Relaxed structures: MgZn3O4

Biaxial strain was applied to MgZn3O4 in the (10-10) plane. Positive strain is tensile. The atoms and the rest of the lattice relaxed, so that the only stress is the imposed one.

MgZn3O4 (P3m1), -0.75% biaxial strain in the (10-10) plane, relaxed in PBE (VASP):
{"group": "Cm", "cell": {"a": 5.748, "b": 3.268, "c": 20.883, "beta": 90.0}, "sites": [["Mg", "2a", 0.0007, 0, 0.3738], ["Mg", "2a", 0.3327, 0, 0.748], ["O", "2a", 0.0013, 0, 0.2216], ["O", "2a", 0.0016, 0, 0.97], ["O", "2a", 0.0016, 0, 0.7213], ["O", "2a", 0.0018, 0, 0.4693], ["O", "2a", 0.3315, 0, 0.0958], ["O", "2a", 0.3317, 0, 0.8435], ["O", "2a", 0.3318, 0, 0.3471], ["O", "2a", 0.3319, 0, 0.5958], ["Zn", "2a", 0.0007, 0, 0.1252], ["Zn", "2a", 0.0009, 0, 0.8738], ["Zn", "2a", 0.0011, 0, 0.6253], ["Zn", "2a", 0.3321, 0, 0.2511], ["Zn", "2a", 0.3324, 0, 0.9995], ["Zn", "2a", 0.3327, 0, 0.4995]]}

MgZn3O4 (P3m1), -1.5% biaxial strain in the (10-10) plane, relaxed in PBE (VASP):
{"group": "Cm", "cell": {"a": 5.792, "b": 3.243, "c": 20.725, "beta": 90.0}, "sites": [["Mg", "2a", 0.0017, 0, 0.6264], ["Mg", "2a", 0.332, 0, 0.2523], ["O", "2a", 0.003, 0, 0.0297], ["O", "2a", 0.003, 0, 0.7781], ["O", "2a", 0.0031, 0, 0.2785], ["O", "2a", 0.0037, 0, 0.5305], ["O", "2a", 0.3297, 0, 0.9039], ["O", "2a", 0.33, 0, 0.1563], ["O", "2a", 0.3303, 0, 0.4039], ["O", "2a", 0.3306, 0, 0.6526], ["Zn", "2a", 0.0013, 0, 0.875], ["Zn", "2a", 0.0016, 0, 0.1265], ["Zn", "2a", 0.002, 0, 0.3749], ["Zn", "2a", 0.3313, 0, 0.7491], ["Zn", "2a", 0.3314, 0, 0.0008], ["Zn", "2a", 0.332, 0, 0.5007]]}

MgZn3O4 (P3m1), -2.25% biaxial strain in the (10-10) plane, relaxed in PBE (VASP):
{"group": "Cm", "cell": {"a": 5.838, "b": 3.219, "c": 20.567, "beta": 90.0}, "sites": [["Mg", "2a", 0.0025, 0, 0.6267], ["Mg", "2a", 0.3312, 0, 0.2525], ["O", "2a", 0.0044, 0, 0.7778], ["O", "2a", 0.0044, 0, 0.2782], ["O", "2a", 0.0045, 0, 0.0295], ["O", "2a", 0.0052, 0, 0.5302], ["O", "2a", 0.328, 0, 0.9036], ["O", "2a", 0.3285, 0, 0.1561], ["O", "2a", 0.329, 0, 0.4036], ["O", "2a", 0.3293, 0, 0.6523], ["Zn", "2a", 0.0021, 0, 0.8753], ["Zn", "2a", 0.0026, 0, 0.1268], ["Zn", "2a", 0.0032, 0, 0.3752], ["Zn", "2a", 0.3302, 0, 0.7493], ["Zn", "2a", 0.3304, 0, 0.0011], ["Zn", "2a", 0.3312, 0, 0.501]]}

MgZn3O4 (P3m1), -2.25% biaxial strain in the (10-10) plane, other dimensions held, relaxed in PBE (VASP):
{"group": "Cm", "cell": {"a": 5.703, "b": 3.219, "c": 20.567, "beta": 90.0}, "sites": [["Mg", "2a", 0.0013, 0, 0.6263], ["Mg", "2a", 0.3321, 0, 0.2522], ["O", "2a", 0.0022, 0, 0.2784], ["O", "2a", 0.0023, 0, 0.0299], ["O", "2a", 0.0024, 0, 0.7782], ["O", "2a", 0.0029, 0, 0.5306], ["O", "2a", 0.3305, 0, 0.1565], ["O", "2a", 0.3306, 0, 0.904], ["O", "2a", 0.3312, 0, 0.4041], ["O", "2a", 0.3312, 0, 0.6525], ["Zn", "2a", 0.001, 0, 0.1265], ["Zn", "2a", 0.0012, 0, 0.8749], ["Zn", "2a", 0.0018, 0, 0.3748], ["Zn", "2a", 0.3317, 0, 0.0008], ["Zn", "2a", 0.3318, 0, 0.7488], ["Zn", "2a", 0.3324, 0, 0.5007]]}
